Relaxed structures: PdNiGeSi

The amount of Cu in PdNiGeSi was varied, by putting it in place of one Ni atom in cells of 32 and 16 atoms. In each cell the atoms and the lattice relaxed.

Cu substituting for Ni in PdNiGeSi (Pmm2), 12.5% Cu, relaxed in PBEsol (VASP):
{"group": "I4mm", "cell": {"a": 9.317, "c": 9.952}, "sites": [["Cu", "2a", 0, 0, 0.8275], ["Ge", "8d", 0, 0.2502, 0.4176], ["Ge", "8d", 0, 0.2568, 0.9194], ["Ni", "2a", 0, 0, 0.3315], ["Ni", "4b", 0, 0.5, 0.3319], ["Ni", "8c", 0.2493, 0.2493, 0.8348], ["Pd", "8d", 0, 0.2474, 0.6714], ["Pd", "8d", 0, 0.2498, 0.171], ["Si", "2a", 0, 0, 0.08], ["Si", "2a", 0, 0, 0.5695], ["Si", "4b", 0, 0.5, 0.0792], ["Si", "8c", 0.2498, 0.2498, 0.5781]]}

Cu substituting for Ni in PdNiGeSi (Pmm2), 25% Cu, relaxed in PBEsol (VASP) (doubtful):
16
Lattice="6.5918 0 0 0 -6.6379 0 -3.2959 -3.3189 -4.9671" pbc="T T T"
Ge 0.034 -6.603 -4.166
Ge 3.262 -6.603 -4.166
Ge 0.034 -3.354 -4.166
Ge 3.262 -3.354 -4.166
Cu -1.648 -8.297 -3.25
Ni 1.648 -8.297 -3.337
Ni -1.648 -4.978 -3.337
Ni 1.648 -4.978 -3.262
Pd -0.016 -6.653 -1.705
Pd 3.312 -6.653 -1.705
Pd -0.016 -3.304 -1.705
Pd 3.312 -3.304 -1.705
Si 1.648 -4.978 -0.796
Si 4.944 -4.978 -0.785
Si 1.648 -1.659 -0.786
Si 4.944 -1.659 -0.701

Cu substituting for Ni in PdNiGeSi (Pmm2), 25% Cu, relaxed in LAK (VASP):
16
Lattice="6.7409 0 0 0 -6.7423 0 -3.3705 -3.3712 -5.0285" pbc="T T T"
Ge 0.04 -6.703 -4.235
Ge 3.331 -6.703 -4.235
Ge 0.04 -3.411 -4.235
Ge 3.331 -3.411 -4.235
Ni 1.685 -8.428 -3.388
Ni -1.685 -5.057 -3.391
Cu -1.685 -8.428 -3.297
Ni 1.685 -5.057 -3.31
Pd -0.014 -6.756 -1.719
Pd 3.385 -6.756 -1.719
Pd -0.014 -3.358 -1.719
Pd 3.385 -3.358 -1.719
Si 1.685 -5.057 -0.784
Si 5.056 -5.057 -0.775
Si 1.685 -1.686 -0.776
Si 5.056 -1.686 -0.689
